Trigonal TaMoAsP from first principles

This crystal was built from TaNbAsP (P3m1; itself made from TaP by substitution) by replacing Nb by Mo.

How was it computed?
PBE: plane-wave DFT (GPAW), gave the structure
PET-OMat-S: machine-learned potential, relaxed for itself
vdW-DF-cx: plane-wave DFT (VASP), relaxed for itself

Computing times, on virtual CPUs of a shared server
Method | k-points | One run
PBE (GPAW) | 12×12×5 | 2.4 min on 2 CPUs
vdW-DF-cx (VASP) | 12×12×5 | not given
LAK (VASP) | 12×12×5 | not given
PET-OMat-S | n/a | under 1 s on 1 CPU
One run is the wall time to compute the 4-atom cell from scratch, at fixed geometry with those k-points, plus any analysis of its bands, orbitals and charges, which differs between methods.

The density of states is a broadened average over interpolated bands, and can be 20% or more from the value at the Fermi level itself. The formation energy's elemental references include orthorhombic P. The Fermi velocity is from interpolated bands, which at times puts it 10 to 20% too low.

What does the calculation predict?
Property | PBE | PET-OMat-S | vdW-DF-cx
Formation energy (eV/atom) | −0.571 | −0.562 | −0.596
Volume per atom (Å³) | 16.09 | 16.02 | 15.73
Bulk modulus (GPa) | n/a | 189 | n/a
Density of states at E_F (states/eV per atom) | 0.53 | n/a | 0.51
Mean Fermi velocity (10⁵ m/s) | 4.1 | n/a | 4.3

It has no band gap in PBE, and the states at the Fermi level are mainly Mo d and Ta d.

What is known of its stability?
At 0 K, PET-OMat-S finds no imaginary vibration in a supercell of 16 atoms.

Where are the atoms?
The crystal is trigonal (P3m1). Its primitive cell in JSON:
{"lattice_angstrom": [[1.6628, 0.0, 2.8801], [1.6628, 0.0, -2.8801], [0.0, 6.7192, 0.0]], "species": ["P", "As", "Mo", "Ta"], "fractional": [[0.0, 0.0, 0.2559], [0.0, 0.0, 0.7428], [0.6667, 0.3333, 0.4892], [0.6667, 0.3333, 0.0121]]}